Relaxed structures: Zr5SnGe2

In Zr5SnGe2, one Ge atom in 8 was replaced by Al or Sb. All runs used one cell of 32 atoms, in which the atoms and the lattice relaxed.

Al substituting for Ge in Zr5SnGe2 (Fmmm), 1 in 8, relaxed in r2SCAN:
{"group": "Cmm2", "cell": {"a": 10.246, "b": 12.721, "c": 10.224}, "sites": [["Al", "2b", 0, 0.5, 0.1168], ["Ge", "2a", 0, 0, 0.6114], ["Ge", "2a", 0, 0, 0.8896], ["Ge", "2b", 0, 0.5, 0.3807], ["Ge", "4d", 0.1372, 0, 0.2495], ["Ge", "4d", 0.139, 0.5, 0.75], ["Sn", "4c", 0.25, 0.25, 0.5018], ["Sn", "4c", 0.25, 0.25, 0.9989], ["Zr", "4d", 0.2481, 0, 0.9993], ["Zr", "4d", 0.2497, 0, 0.5002], ["Zr", "4e", 0, 0.1464, 0.4103], ["Zr", "4e", 0, 0.1489, 0.0916], ["Zr", "4e", 0, 0.3535, 0.9065], ["Zr", "4e", 0, 0.3552, 0.5902], ["Zr", "8f", 0.1584, 0.1462, 0.75], ["Zr", "8f", 0.1624, 0.3519, 0.2513]]}

Al substituting for Ge in Zr5SnGe2 (Fmmm), 1 in 8, relaxed in PBEsol:
{"group": "Cmm2", "cell": {"a": 10.154, "b": 12.553, "c": 10.141}, "sites": [["Al", "2b", 0, 0.5, 0.1161], ["Ge", "2a", 0, 0, 0.612], ["Ge", "2a", 0, 0, 0.889], ["Ge", "2b", 0, 0.5, 0.3812], ["Ge", "4d", 0.137, 0, 0.2494], ["Ge", "4d", 0.1384, 0.5, 0.7502], ["Sn", "4c", 0.25, 0.25, 0.5019], ["Sn", "4c", 0.25, 0.25, 0.999], ["Zr", "4d", 0.2481, 0, 0.9991], ["Zr", "4d", 0.2498, 0, 0.5001], ["Zr", "4e", 0, 0.1468, 0.4105], ["Zr", "4e", 0, 0.1492, 0.0913], ["Zr", "4e", 0, 0.3523, 0.9061], ["Zr", "4e", 0, 0.3545, 0.5899], ["Zr", "8f", 0.1588, 0.1467, 0.7501], ["Zr", "8f", 0.1623, 0.3513, 0.2515]]}

Al substituting for Ge in Zr5SnGe2 (Fmmm), 1 in 8, relaxed in r2SCAN+SOC:
{"group": "Cmm2", "cell": {"a": 10.244, "b": 12.717, "c": 10.225}, "sites": [["Al", "2b", 0, 0.5, 0.1169], ["Ge", "2a", 0, 0, 0.6114], ["Ge", "2a", 0, 0, 0.8896], ["Ge", "2b", 0, 0.5, 0.3807], ["Ge", "4d", 0.1373, 0, 0.2495], ["Ge", "4d", 0.1391, 0.5, 0.75], ["Sn", "4c", 0.25, 0.25, 0.5018], ["Sn", "4c", 0.25, 0.25, 0.9988], ["Zr", "4d", 0.2482, 0, 0.9992], ["Zr", "4d", 0.2498, 0, 0.5001], ["Zr", "4e", 0, 0.1464, 0.4103], ["Zr", "4e", 0, 0.1489, 0.0916], ["Zr", "4e", 0, 0.3535, 0.9065], ["Zr", "4e", 0, 0.3552, 0.5903], ["Zr", "8f", 0.1583, 0.1463, 0.75], ["Zr", "8f", 0.1623, 0.3518, 0.2513]]}

Al substituting for Ge in Zr5SnGe2 (Fmmm), 1 in 8, relaxed in HSE06:
{"group": "Cmm2", "cell": {"a": 10.218, "b": 12.664, "c": 10.198}, "sites": [["Al", "2b", 0, 0.5, 0.1159], ["Ge", "2a", 0, 0, 0.6113], ["Ge", "2a", 0, 0, 0.8898], ["Ge", "2b", 0, 0.5, 0.3808], ["Ge", "4d", 0.1371, 0, 0.2494], ["Ge", "4d", 0.1394, 0.5, 0.7502], ["Sn", "4c", 0.25, 0.25, 0.5017], ["Sn", "4c", 0.25, 0.25, 0.9989], ["Zr", "4d", 0.2476, 0, 0.9992], ["Zr", "4d", 0.2496, 0, 0.5002], ["Zr", "4e", 0, 0.1468, 0.4099], ["Zr", "4e", 0, 0.1496, 0.0919], ["Zr", "4e", 0, 0.3529, 0.9054], ["Zr", "4e", 0, 0.3548, 0.5912], ["Zr", "8f", 0.1578, 0.1467, 0.7499], ["Zr", "8f", 0.1619, 0.3517, 0.2516]]}

Sb substituting for Ge in Zr5SnGe2 (Fmmm), 1 in 8, relaxed in r2SCAN:
{"group": "Cmm2", "cell": {"a": 10.233, "b": 12.801, "c": 10.259}, "sites": [["Ge", "2a", 0, 0, 0.6119], ["Ge", "2a", 0, 0, 0.8864], ["Ge", "2b", 0, 0.5, 0.3939], ["Ge", "4d", 0.1376, 0, 0.2493], ["Ge", "4d", 0.1387, 0.5, 0.7493], ["Sb", "2b", 0, 0.5, 0.1094], ["Sn", "4c", 0.25, 0.25, 0.0009], ["Sn", "4c", 0.25, 0.25, 0.5022], ["Zr", "4d", 0.2456, 0, 0.9974], ["Zr", "4d", 0.2495, 0, 0.4998], ["Zr", "4e", 0, 0.1461, 0.409], ["Zr", "4e", 0, 0.1465, 0.0901], ["Zr", "4e", 0, 0.3479, 0.8995], ["Zr", "4e", 0, 0.3527, 0.5913], ["Zr", "8f", 0.1594, 0.1464, 0.7506], ["Zr", "8f", 0.1618, 0.3516, 0.2546]]}

Sb substituting for Ge in Zr5SnGe2 (Fmmm), 1 in 8, relaxed in PBEsol:
{"group": "Cmm2", "cell": {"a": 10.152, "b": 12.617, "c": 10.17}, "sites": [["Ge", "2a", 0, 0, 0.6124], ["Ge", "2a", 0, 0, 0.8858], ["Ge", "2b", 0, 0.5, 0.3933], ["Ge", "4d", 0.1371, 0, 0.2493], ["Ge", "4d", 0.1381, 0.5, 0.7492], ["Sb", "2b", 0, 0.5, 0.1095], ["Sn", "4c", 0.25, 0.25, 0.0011], ["Sn", "4c", 0.25, 0.25, 0.5023], ["Zr", "4d", 0.2456, 0, 0.9974], ["Zr", "4d", 0.2494, 0, 0.4998], ["Zr", "4e", 0, 0.1467, 0.4093], ["Zr", "4e", 0, 0.1469, 0.0898], ["Zr", "4e", 0, 0.3473, 0.8998], ["Zr", "4e", 0, 0.3522, 0.5911], ["Zr", "8f", 0.1595, 0.1469, 0.7506], ["Zr", "8f", 0.1619, 0.3512, 0.2546]]}

Sb substituting for Ge in Zr5SnGe2 (Fmmm), 1 in 8, relaxed in r2SCAN+SOC:
{"group": "Cmm2", "cell": {"a": 10.233, "b": 12.794, "c": 10.258}, "sites": [["Ge", "2a", 0, 0, 0.6118], ["Ge", "2a", 0, 0, 0.8864], ["Ge", "2b", 0, 0.5, 0.394], ["Ge", "4d", 0.1376, 0, 0.2493], ["Ge", "4d", 0.1387, 0.5, 0.7493], ["Sb", "2b", 0, 0.5, 0.1094], ["Sn", "4c", 0.25, 0.25, 0.001], ["Sn", "4c", 0.25, 0.25, 0.5022], ["Zr", "4d", 0.2456, 0, 0.9974], ["Zr", "4d", 0.2495, 0, 0.4998], ["Zr", "4e", 0, 0.1463, 0.4089], ["Zr", "4e", 0, 0.1466, 0.0901], ["Zr", "4e", 0, 0.3479, 0.8994], ["Zr", "4e", 0, 0.3526, 0.5914], ["Zr", "8f", 0.1593, 0.1465, 0.7506], ["Zr", "8f", 0.1618, 0.3516, 0.2546]]}

Sb substituting for Ge in Zr5SnGe2 (Fmmm), 1 in 8, relaxed in HSE06:
{"group": "Cmm2", "cell": {"a": 10.197, "b": 12.768, "c": 10.217}, "sites": [["Ge", "2a", 0, 0, 0.6119], ["Ge", "2a", 0, 0, 0.8866], ["Ge", "2b", 0, 0.5, 0.394], ["Ge", "4d", 0.1376, 0, 0.2493], ["Ge", "4d", 0.1387, 0.5, 0.7494], ["Sb", "2b", 0, 0.5, 0.1093], ["Sn", "4c", 0.25, 0.25, 0.0009], ["Sn", "4c", 0.25, 0.25, 0.5019], ["Zr", "4d", 0.2458, 0, 0.9977], ["Zr", "4d", 0.2496, 0, 0.4997], ["Zr", "4e", 0, 0.1464, 0.4087], ["Zr", "4e", 0, 0.1471, 0.0905], ["Zr", "4e", 0, 0.3477, 0.8995], ["Zr", "4e", 0, 0.3522, 0.5919], ["Zr", "8f", 0.159, 0.1467, 0.7506], ["Zr", "8f", 0.1611, 0.3513, 0.2542]]}
